Orthorhombic In7P3AsSb3 from first principles

The starting structure is that of InSb (Fm-3m), with 3/7 of the Sb replaced by P and 1/7 of the Sb replaced by As in one ordered arrangement.

We optimised the atoms and lattice with plane-wave r2SCAN in VASP, keeping the symmetry. For comparison we relaxed it with PBEsol (VASP) and the machine-learned potential PET-OMat-S.

Computing times, on virtual CPUs of a shared Intel Xeon server
Method | k-points | One run
r2SCAN (VASP) | 8×8×8 | 4.6 min on 16 CPUs
PBEsol (VASP) | 8×8×8 | 3.5 min on 12 CPUs
mBEEF (VASP) | 8×8×8 | 17 min on 12 CPUs
PET-OMat-S | n/a | under 1 s on 1 CPU
One run is the wall time to compute the 14-atom cell from scratch, at fixed geometry with those k-points, plus any analysis of its bands, orbitals and charges, which differs between methods.

A machine-learned potential finds that this structure, once disturbed, distorts and gains at least 10 meV per atom. The formation energy's elemental references include orthorhombic P. The density of states is a broadened average over interpolated bands, and can be 20% or more from the value at the Fermi level itself. The k-mesh alone can make changes of about 3% in the density of states, so its trend here is hardly resolved.

The crystal is orthorhombic (Imm2). Its primitive cell in extended XYZ format, in Å:
14
Lattice="-4.0228 0 0 0 5.7673 0 2.0114 -2.8837 -14.6778" pbc="T T T"
P 0 2.884 -4.338
P 0 2.884 -8.41
P 0 2.884 -12.488
As -2.011 0 -1.957
In -2.011 2.884 -14.292
In -2.011 2.884 -2.61
In 0 0 -3.827
In -2.011 2.884 -6.517
In 0 0 -8.32
In -2.011 2.884 -10.388
In 0 0 -12.71
Sb 0 2.884 -0.258
Sb -2.011 0 -6.104
Sb -2.011 0 -10.525

Property | Method and value
Formation energy (eV/atom) | r2SCAN gives −0.031, PBEsol gives 0.025, PET-OMat-S gives 0.049
Volume per atom (Å³) | r2SCAN gives 24.32, PBEsol gives 23.69, PET-OMat-S gives 24.93
Density of states within 0.4 eV of E_F (states/eV per atom) | r2SCAN gives 0.48, PBEsol gives 0.49

It has no band gap in r2SCAN.

At 0 K, PET-OMat-S finds it unstable, with imaginary vibration at the zone centre (down to 42i cm⁻¹).